Relaxed structures: RbNa2BO3

The amount of H in RbNa2BO3 was varied, by putting it in place of one O atom (5-fold site) in cells of 28 and 14 atoms. In each cell the atoms and the lattice relaxed.

H substituting for O (5-fold site) in RbNa2BO3 (Pmmn), 8.33% H, relaxed in r2SCAN (VASP):
{"group": "Fmm2", "cell": {"a": 11.403, "b": 12.259, "c": 11.61}, "sites": [["B", "4a", 0, 0, 0.114], ["B", "4a", 0, 0, 0.6551], ["B", "8b", 0.25, 0.25, 0.3571], ["H", "4a", 0, 0, 0.2217], ["Na", "8c", 0, 0.1187, 0.9261], ["Na", "8c", 0, 0.124, 0.4617], ["Na", "16e", 0.248, 0.1353, 0.5652], ["O", "4a", 0, 0, 0.7741], ["O", "8b", 0.25, 0.25, 0.2371], ["O", "8d", 0.1051, 0, 0.5925], ["O", "8d", 0.1058, 0, 0.0609], ["O", "16e", 0.1456, 0.2483, 0.9209], ["Rb", "8c", 0, 0.2437, 0.2122], ["Rb", "8d", 0.2445, 0, 0.798]]}

H substituting for O (5-fold site) in RbNa2BO3 (Pmmn), 8.33% H, relaxed in PBE (VASP):
{"group": "Fmm2", "cell": {"a": 11.553, "b": 12.521, "c": 11.854}, "sites": [["B", "4a", 0, 0, 0.1152], ["B", "4a", 0, 0, 0.6551], ["B", "8b", 0.25, 0.25, 0.3566], ["H", "4a", 0, 0, 0.2214], ["Na", "8c", 0, 0.1185, 0.9261], ["Na", "8c", 0, 0.124, 0.462], ["Na", "16e", 0.2478, 0.1353, 0.5645], ["O", "4a", 0, 0, 0.7727], ["O", "8b", 0.25, 0.25, 0.2384], ["O", "8d", 0.1045, 0, 0.5932], ["O", "8d", 0.1051, 0, 0.0633], ["O", "16e", 0.146, 0.2489, 0.9196], ["Rb", "8c", 0, 0.2437, 0.2145], ["Rb", "8d", 0.2436, 0, 0.7956]]}

H substituting for O (5-fold site) in RbNa2BO3 (Pmmn), 16.7% H, spin-polarized, relaxed in r2SCAN (VASP):
14
Lattice="0 0 7.5464 5.6608 0 0 0 5.9738 0" pbc="T T T"
Rb 2.83 2.987 0.285
O 0 2.987 0.672
B 0 2.987 2.036
O 1.188 2.987 2.81
O 4.473 2.987 2.81
Na 2.83 1.501 3.231
Na 2.83 4.472 3.231
Na 0 1.457 4.174
Na 0 4.517 4.174
O 1.63 0 4.853
O 4.031 0 4.853
B 2.83 0 5.475
H 2.83 0 6.728
Rb 0 0 7.494

H substituting for O (5-fold site) in RbNa2BO3 (Pmmn), 16.7% H, spin-polarized, relaxed in PBE (VASP):
14
Lattice="0 0 7.6496 5.7318 0 0 0 6.1041 0" pbc="T T T"
Rb 0 0 0.002
Rb 2.866 3.052 0.273
O 0 3.052 0.701
B 0 3.052 2.074
O 1.197 3.052 2.852
O 4.535 3.052 2.852
Na 2.866 1.537 3.243
Na 2.866 4.567 3.243
Na 0 1.482 4.234
Na 0 4.622 4.234
O 1.655 0 4.922
O 4.077 0 4.922
B 2.866 0 5.542
H 2.866 0 6.803
